Relaxed structures: Mg2ZnO3

The Mg and Zn atoms of Mg2ZnO3 were arranged in different patterns on the sites that they share. All patterns used one cell of 12 atoms with 6 of these sites, and the atoms and the lattice relaxed.

Mg2ZnO3 (P3m1), P3m1 order with 17% unlike pairs, relaxed in r2SCAN (VASP):
{"group": "P3m1", "cell": {"a": 3.266, "c": 15.33}, "sites": [["Mg", "1b", "1/3", "2/3", 0.3357], ["Mg", "1b", "1/3", "2/3", 0.6678], ["Mg", "1c", "2/3", "1/3", 0.1698], ["Mg", "1c", "2/3", "1/3", 0.5016], ["O", "1b", "1/3", "2/3", 0.135], ["O", "1b", "1/3", "2/3", 0.4647], ["O", "1b", "1/3", "2/3", 0.7972], ["O", "1c", "2/3", "1/3", 0.2988], ["O", "1c", "2/3", "1/3", 0.6306], ["O", "1c", "2/3", "1/3", 0.9667], ["Zn", "1b", "1/3", "2/3", 0.0051], ["Zn", "1c", "2/3", "1/3", 0.8364]]}

Mg2ZnO3 (P3m1), P3m1 order with 17% unlike pairs, relaxed in PBEsol (VASP):
{"group": "P3m1", "cell": {"a": 3.273, "c": 15.343}, "sites": [["Mg", "1b", "1/3", "2/3", 0.3354], ["Mg", "1b", "1/3", "2/3", 0.6682], ["Mg", "1c", "2/3", "1/3", 0.169], ["Mg", "1c", "2/3", "1/3", 0.5016], ["O", "1b", "1/3", "2/3", 0.1344], ["O", "1b", "1/3", "2/3", 0.4646], ["O", "1b", "1/3", "2/3", 0.7981], ["O", "1c", "2/3", "1/3", 0.2984], ["O", "1c", "2/3", "1/3", 0.6309], ["O", "1c", "2/3", "1/3", 0.9669], ["Zn", "1b", "1/3", "2/3", 0.0048], ["Zn", "1c", "2/3", "1/3", 0.8369]]}

Mg2ZnO3 (P63mc), relaxed in r2SCAN (VASP):
{"group": "P6_3mc", "cell": {"a": 3.268, "c": 15.311}, "sites": [["Mg", "2b", "1/3", "2/3", 0.3372], ["Mg", "2b", "1/3", "2/3", 0.6708], ["O", "2b", "1/3", "2/3", 0.136], ["O", "2b", "1/3", "2/3", 0.4667], ["O", "2b", "1/3", "2/3", 0.8], ["Zn", "2b", "1/3", "2/3", 0.0061]]}

Mg2ZnO3 (P63mc), relaxed in PBEsol (VASP):
{"group": "P6_3mc", "cell": {"a": 3.275, "c": 15.318}, "sites": [["Mg", "2b", "1/3", "2/3", 0.3373], ["Mg", "2b", "1/3", "2/3", 0.6703], ["O", "2b", "1/3", "2/3", 0.1358], ["O", "2b", "1/3", "2/3", 0.4673], ["O", "2b", "1/3", "2/3", 0.8], ["Zn", "2b", "1/3", "2/3", 0.0062]]}

Mg2ZnO3 (P3m1), P3m1 order with 33% unlike pairs, relaxed in r2SCAN (VASP):
{"group": "P3m1", "cell": {"a": 3.268, "c": 15.31}, "sites": [["Mg", "1b", "1/3", "2/3", 0.3372], ["Mg", "1c", "2/3", "1/3", 0.1712], ["Mg", "1c", "2/3", "1/3", 0.5035], ["Mg", "1c", "2/3", "1/3", 0.8375], ["O", "1b", "1/3", "2/3", 0.1364], ["O", "1b", "1/3", "2/3", 0.4663], ["O", "1b", "1/3", "2/3", 0.8024], ["O", "1c", "2/3", "1/3", 0.3003], ["O", "1c", "2/3", "1/3", 0.633], ["O", "1c", "2/3", "1/3", 0.9671], ["Zn", "1b", "1/3", "2/3", 0.0064], ["Zn", "1b", "1/3", "2/3", 0.6725]]}

Mg2ZnO3 (P3m1), P3m1 order with 33% unlike pairs, relaxed in PBEsol (VASP):
{"group": "P3m1", "cell": {"a": 3.275, "c": 15.316}, "sites": [["Mg", "1b", "1/3", "2/3", 0.337], ["Mg", "1c", "2/3", "1/3", 0.1705], ["Mg", "1c", "2/3", "1/3", 0.5038], ["Mg", "1c", "2/3", "1/3", 0.8373], ["O", "1b", "1/3", "2/3", 0.136], ["O", "1b", "1/3", "2/3", 0.4665], ["O", "1b", "1/3", "2/3", 0.8023], ["O", "1c", "2/3", "1/3", 0.3001], ["O", "1c", "2/3", "1/3", 0.6338], ["O", "1c", "2/3", "1/3", 0.9674], ["Zn", "1b", "1/3", "2/3", 0.0063], ["Zn", "1b", "1/3", "2/3", 0.6727]]}
